Relaxed structures: TaNbAsP

Films of TaNbAsP with (11-20) faces were cut to different thicknesses. Each has the bulk's composition, and bare surfaces. The in-plane lattice was held at the bulk's, and all atoms relaxed.

The (11-20) surface of TaNbAsP (P3m1), 5.1 Å film, relaxed in PBE (VASP):
12
Lattice="6.8374 0 0 0 5.8335 0 0 0 16.3673" pbc="T T F"
As 1.703 2.84 6.121
P 5.134 2.885 6.28
Ta 6.793 4.646 6.863
Nb 3.463 4.676 6.887
P 5.15 0.182 8.184
As 1.691 0.275 8.184
Nb 3.556 2.24 8.184
Ta 6.696 2.208 8.184
Ta 6.793 4.646 9.504
Nb 3.463 4.676 9.48
P 5.134 2.885 10.088
As 1.703 2.84 10.246

The (11-20) surface of TaNbAsP (P3m1), 6.7 Å film, relaxed in PBE (VASP):
16
Lattice="6.8374 0 0 0 5.8335 0 0 0 18.051" pbc="T T F"
As 1.71 2.862 6.198
P 5.125 2.947 6.339
Nb 3.462 4.687 6.852
Ta 6.8 4.627 6.971
Ta 6.739 2.036 8.133
Nb 3.513 2.057 8.123
As 1.731 0.132 8.239
P 5.107 0.097 8.19
As 1.731 3.049 9.812
P 5.107 3.014 9.861
Nb 3.513 4.974 9.928
Ta 6.739 4.953 9.918
Ta 6.8 1.71 11.08
Nb 3.462 1.77 11.199
P 5.125 0.03 11.712
As 1.71 5.778 11.853

The (11-20) surface of TaNbAsP (P3m1), 8.4 Å film, relaxed in PBE (VASP):
20
Lattice="6.8374 0 0 0 5.8335 0 0 0 19.7346" pbc="T T F"
As 1.738 2.872 6.259
P 5.096 2.866 6.392
Nb 3.529 4.728 6.727
Ta 6.744 4.599 6.909
As 1.734 0.081 8.17
P 5.102 0.109 8.195
Nb 3.485 2.041 8.164
Ta 6.762 2.048 8.173
As 1.719 2.976 9.867
P 5.111 2.951 9.867
Nb 3.509 4.919 9.867
Ta 6.75 4.91 9.867
P 5.102 0.109 11.54
As 1.734 0.081 11.565
Nb 3.485 2.041 11.57
Ta 6.762 2.048 11.561
Ta 6.744 4.599 12.825
Nb 3.529 4.728 13.008
P 5.096 2.866 13.342
As 1.738 2.872 13.475

The (11-20) surface of TaNbAsP (P3m1), 10.1 Å film, relaxed in PBE (VASP):
24
Lattice="6.8374 0 0 0 5.8335 0 0 0 21.4183" pbc="T T F"
As 1.758 2.918 6.323
P 5.081 2.851 6.425
Nb 3.588 4.776 6.685
Ta 6.691 4.632 6.835
As 1.72 0.041 8.14
P 5.114 0.085 8.236
Nb 3.478 2.003 8.165
Ta 6.767 2.027 8.162
As 1.713 2.945 9.875
P 5.119 2.945 9.871
Nb 3.495 4.893 9.874
Ta 6.756 4.883 9.868
As 1.713 0.028 11.543
P 5.119 0.029 11.547
Nb 3.495 1.977 11.544
Ta 6.756 1.966 11.55
P 5.114 3.002 13.183
As 1.72 2.958 13.278
Nb 3.478 4.92 13.253
Ta 6.767 4.944 13.256
Ta 6.691 1.716 14.584
Nb 3.588 1.859 14.733
P 5.081 5.768 14.993
As 1.758 0.001 15.095
